Be2ZnCdO4 (Pm)

Be2ZnCdO4 was modelled from BeZnO2 (Pmn21; itself made from BeO by substitution) by replacing 50% of the Zn by Cd in an ordered pattern.

The geometry is from PBEsol (VASP, 520 eV cutoff) under symmetry constraints. Single-point runs followed with G0W0@PBE (VASP) and r2SCAN (Quantum ESPRESSO). Values from the machine-learned potential MACE-MPA-0 follow a separate relaxation.

The G0W0@PBE gap is rough, as its k-mesh is coarse.

Property | Method and value
Band gap (eV) | PBEsol gives 1.42, G0W0@PBE gives 2.91, r2SCAN gives 1.93
Formation energy (eV/atom) | PBEsol gives −1.892, MACE-MPA-0 gives −1.954
Volume per atom (Å³) | PBEsol gives 9.80, MACE-MPA-0 gives 10.17
Mean static permittivity | PBEsol gives 10.7
Bulk modulus (GPa) | PBEsol gives 151, MACE-MPA-0 gives 141
Harmonic-mean electron mass (m_e) | PBEsol gives 0.311
Mean electronic permittivity | PBEsol gives 4.41
Shear modulus (GPa) | PBEsol gives 62, MACE-MPA-0 gives 62

In PBEsol the gap is direct; the valence edge is mainly O p.

At 0 K, PBEsol finds no imaginary vibration at the zone centre. Its PBEsol energy of mixing from BeZnO2 and BeCdO2 in the Pmn21 structure is +38 meV/atom.

The crystal is monoclinic (Pm). Its primitive cell in extended XYZ format, in Å:
8
Lattice="2.9371 0 0 0 5.664 -0.0357 0 -0.031 4.7143" pbc="T T T"
Be 1.469 3.283 3.753
Be 0 2.379 1.438
O 0 0.694 1.231
O 1.469 4.799 3.344
O 1.469 3.063 0.74
O 0 2.674 3.078
Cd 0 0.66 3.752
Zn 1.469 4.98 1.379

Be has 4 O at 1.57 to 1.76 Å; Zn has 4 O at 1.97 to 2.02 Å; Cd has 4 O at 2.12 to 2.19 Å.

Computing times, on virtual CPUs of a shared server
Method | k-points | One run
PBEsol (VASP) | 9×5×5 | not given
r2SCAN (Quantum ESPRESSO) | 9×5×5 | 2.6 min on 8 CPUs
HSE06@PBE (GPAW) | 5×3×3 | not given
G0W0@PBE (VASP) | 4×2×3 | not given
MACE-MPA-0 | n/a | under 1 s on 1 CPU
One run is the wall time to compute the 8-atom cell from scratch, at fixed geometry with those k-points, plus any analysis of its bands, orbitals and charges, which differs between methods.